Relaxed structures: WAl5

The amount of As in WAl5 was varied, by putting it in place of one Al atom (site 3 of 3) in cells of 48 and 12 atoms. In each cell the atoms and the lattice relaxed.

As substituting for Al (site 3 of 3) in WAl5 (P6322), 2.5% As, relaxed in r2SCAN:
{"group": "C2", "cell": {"a": 16.906, "b": 9.745, "c": 8.82, "beta": 90.19}, "sites": [["Al", "2a", 0, 0.8286, 0], ["Al", "2b", 0, 0.1694, 0.5], ["Al", "2b", 0, 0.6708, 0.5], ["Al", "4c", 0.0003, 0.9998, 0.7496], ["Al", "4c", 0.0014, 0.502, 0.7451], ["Al", "4c", 0.0842, 0.7518, 0.7495], ["Al", "4c", 0.0846, 0.9165, 0.4998], ["Al", "4c", 0.0849, 0.2507, 0.7495], ["Al", "4c", 0.085, 0.415, 0.4987], ["Al", "4c", 0.0853, 0.0786, 0.0014], ["Al", "4c", 0.086, 0.5862, 0.9972], ["Al", "4c", 0.1652, 0.6656, 0.4994], ["Al", "4c", 0.1657, 0.8335, 0.9998], ["Al", "4c", 0.1659, 0.1656, 0.4991], ["Al", "4c", 0.1662, 0.5001, 0.2486], ["Al", "4c", 0.1667, 0.9988, 0.2509], ["Al", "4c", 0.1677, 0.3358, 0.999], ["Al", "4c", 0.2492, 0.0826, 0.0014], ["Al", "4c", 0.2492, 0.7501, 0.2505], ["Al", "4c", 0.25, 0.2504, 0.2511], ["Al", "4c", 0.25, 0.4197, 0.4993], ["As", "2a", 0, 0.3241, 0], ["W", "4c", 0.0824, 0.7492, 0.2493], ["W", "4c", 0.0833, 0.2492, 0.2476], ["W", "4c", 0.1665, 0.0023, 0.7509], ["W", "4c", 0.1669, 0.5001, 0.7489]]}

As substituting for Al (site 3 of 3) in WAl5 (P6322), 2.5% As, relaxed in PBEsol:
{"group": "C2", "cell": {"a": 16.928, "b": 9.759, "c": 8.816, "beta": 90.2}, "sites": [["Al", "2a", 0, 0.8282, 0], ["Al", "2b", 0, 0.1699, 0.5], ["Al", "2b", 0, 0.6713, 0.5], ["Al", "4c", 0.0002, 0.9998, 0.7495], ["Al", "4c", 0.0014, 0.502, 0.7454], ["Al", "4c", 0.0841, 0.7518, 0.7496], ["Al", "4c", 0.0849, 0.9162, 0.4998], ["Al", "4c", 0.0849, 0.2507, 0.7495], ["Al", "4c", 0.0852, 0.4148, 0.4987], ["Al", "4c", 0.0854, 0.0792, 0.0011], ["Al", "4c", 0.0861, 0.5861, 0.9976], ["Al", "4c", 0.165, 0.6653, 0.4995], ["Al", "4c", 0.1655, 0.8338, 0.9998], ["Al", "4c", 0.1656, 0.1654, 0.4988], ["Al", "4c", 0.1662, 0.5, 0.2488], ["Al", "4c", 0.1667, 0.9987, 0.2506], ["Al", "4c", 0.1673, 0.3361, 0.999], ["Al", "4c", 0.2492, 0.0821, 0.0012], ["Al", "4c", 0.2492, 0.75, 0.2506], ["Al", "4c", 0.25, 0.2504, 0.251], ["Al", "4c", 0.25, 0.9201, 0.5006], ["As", "2a", 0, 0.3239, 0], ["W", "4c", 0.0825, 0.7492, 0.2494], ["W", "4c", 0.0832, 0.2493, 0.2473], ["W", "4c", 0.1665, 0.0022, 0.7507], ["W", "4c", 0.1668, 0.5001, 0.7491]]}

As substituting for Al (site 3 of 3) in WAl5 (P6322), 2.5% As, relaxed in HSE06:
{"group": "C2", "cell": {"a": 16.945, "b": 9.766, "c": 8.814, "beta": 90.19}, "sites": [["Al", "2a", 0, 0.8276, 0], ["Al", "2b", 0, 0.1698, 0.5], ["Al", "2b", 0, 0.6714, 0.5], ["Al", "4c", 0.0003, 0.9998, 0.7496], ["Al", "4c", 0.0014, 0.5018, 0.7447], ["Al", "4c", 0.0843, 0.7518, 0.7497], ["Al", "4c", 0.0848, 0.2508, 0.75], ["Al", "4c", 0.0849, 0.9164, 0.4998], ["Al", "4c", 0.0853, 0.0791, 0.0015], ["Al", "4c", 0.0854, 0.4146, 0.4987], ["Al", "4c", 0.0865, 0.5863, 0.9972], ["Al", "4c", 0.1649, 0.6652, 0.4994], ["Al", "4c", 0.1654, 0.8338, 0.9998], ["Al", "4c", 0.1657, 0.1652, 0.4991], ["Al", "4c", 0.1662, 0.5001, 0.2487], ["Al", "4c", 0.1666, 0.9986, 0.2509], ["Al", "4c", 0.1674, 0.3365, 0.9992], ["Al", "4c", 0.249, 0.0823, 0.0015], ["Al", "4c", 0.2492, 0.7501, 0.2503], ["Al", "4c", 0.25, 0.9203, 0.5006], ["Al", "4c", 0.25, 0.2504, 0.2513], ["As", "2a", 0, 0.3237, 0], ["W", "4c", 0.0823, 0.749, 0.2494], ["W", "4c", 0.0834, 0.2492, 0.2477], ["W", "4c", 0.1664, 0.0026, 0.751], ["W", "4c", 0.1669, 0.5, 0.7489]]}

As substituting for Al (site 3 of 3) in WAl5 (P6322), 10% As, relaxed in r2SCAN:
12
Lattice="4.8817 0 0 -2.4409 4.2422 0.0386 0 0.081 8.82" pbc="T T T"
As 3.251 0 0
Al 0.809 1.453 0.019
Al 2.439 1.492 2.224
W -0.008 2.887 2.208
Al 0.018 0.072 2.266
Al 1.681 0.041 4.41
Al 4.04 1.489 4.426
Al 1.599 2.834 4.433
Al -0.002 2.832 6.634
Al 2.459 4.251 6.592
W 2.433 1.436 6.651
Al 3.25 2.87 8.84

As substituting for Al (site 3 of 3) in WAl5 (P6322), 10% As, relaxed in PBEsol:
12
Lattice="4.8891 0 0 -2.4445 4.2465 0.0378 0 0.0795 8.8104" pbc="T T T"
As 3.249 0 0
Al 0.812 1.455 0.019
Al 2.443 1.49 2.219
W -0.008 2.886 2.204
Al 0.017 0.068 2.262
Al 1.689 0.04 4.405
Al 4.044 1.495 4.42
Al 1.599 2.831 4.428
W 2.437 1.44 6.645
Al -0.001 2.836 6.629
Al 2.462 4.258 6.586
Al 3.256 2.871 8.829

As substituting for Al (site 3 of 3) in WAl5 (P6322), 10% As, relaxed in HSE06:
12
Lattice="4.8902 0 0 -2.4451 4.2554 0.038 0 0.0802 8.8029" pbc="T T T"
As 3.254 0 0
Al 0.814 1.467 0.018
Al 2.443 1.494 2.215
W -0.01 2.893 2.203
Al 0.017 0.071 2.265
Al 1.692 0.04 4.401
Al 4.043 1.5 4.419
Al 1.597 2.836 4.422
W 2.436 1.443 6.637
Al -0.002 2.841 6.626
Al 2.462 4.265 6.576
Al 3.259 2.868 8.822
